Relaxed structures: YTaS6

In YTaS6, a fraction x of the S atoms was replaced by Se. Every composition used one cell of 8 atoms with 6 of these sites, and the atoms and the lattice relaxed.

YTaS6 (Pm), relaxed in PBE+D3(BJ) (VASP):
{"group": "Pm", "cell": {"a": 5.065, "b": 3.517, "c": 9.106, "beta": 96.29}, "sites": [["S", "1a", 0.1333, 0, 0.8623], ["S", "1a", 0.2297, 0, 0.4254], ["S", "1a", 0.5387, 0, 0.8447], ["S", "1b", 0.4762, 0.5, 0.1714], ["S", "1b", 0.752, 0.5, 0.5348], ["S", "1b", 0.8799, 0.5, 0.1678], ["Ta", "1a", 0.7142, 0, 0.3389], ["Y", "1b", 0.2759, 0.5, 0.6546]]}

YTaSe2S4 (Pm), relaxed in PBE+D3(BJ) (VASP):
{"group": "Pm", "cell": {"a": 5.177, "b": 3.547, "c": 9.321, "beta": 96.5}, "sites": [["S", "1a", 0.547, 0, 0.835], ["S", "1b", 0.4793, 0.5, 0.1719], ["S", "1b", 0.7517, 0.5, 0.5292], ["S", "1b", 0.8756, 0.5, 0.1703], ["Se", "1a", 0.1258, 0, 0.8767], ["Se", "1a", 0.2295, 0, 0.4231], ["Ta", "1a", 0.7124, 0, 0.3356], ["Y", "1b", 0.2786, 0.5, 0.6582]]}

YTaSe3S3 (Pm), relaxed in PBE+D3(BJ) (VASP):
{"group": "Pm", "cell": {"a": 5.106, "b": 3.583, "c": 9.375, "beta": 97.88}, "sites": [["S", "1a", 0.226, 0, 0.4293], ["S", "1a", 0.5624, 0, 0.834], ["S", "1b", 0.4363, 0.5, 0.182], ["Se", "1a", 0.1389, 0, 0.8749], ["Se", "1b", 0.7555, 0.5, 0.5352], ["Se", "1b", 0.8958, 0.5, 0.161], ["Ta", "1a", 0.6987, 0, 0.3279], ["Y", "1b", 0.2863, 0.5, 0.6557]]}

YTaSe5S (Pm), relaxed in PBE+D3(BJ) (VASP):
{"group": "Pm", "cell": {"a": 5.203, "b": 3.609, "c": 9.53, "beta": 96.59}, "sites": [["S", "1b", 0.4441, 0.5, 0.1808], ["Se", "1a", 0.1378, 0, 0.8793], ["Se", "1a", 0.2191, 0, 0.4273], ["Se", "1a", 0.5843, 0, 0.8355], ["Se", "1b", 0.7434, 0.5, 0.5297], ["Se", "1b", 0.9024, 0.5, 0.1635], ["Ta", "1a", 0.696, 0, 0.3222], ["Y", "1b", 0.2729, 0.5, 0.6618]]}

YTaSe6 (Pm), relaxed in PBE+D3(BJ) (VASP):
{"group": "Pm", "cell": {"a": 5.274, "b": 3.635, "c": 9.566, "beta": 95.73}, "sites": [["Se", "1a", 0.1233, 0, 0.8745], ["Se", "1a", 0.226, 0, 0.4297], ["Se", "1a", 0.5674, 0, 0.8354], ["Se", "1b", 0.443, 0.5, 0.1708], ["Se", "1b", 0.7452, 0.5, 0.532], ["Se", "1b", 0.9165, 0.5, 0.1697], ["Ta", "1a", 0.7089, 0, 0.3275], ["Y", "1b", 0.2698, 0.5, 0.6604]]}
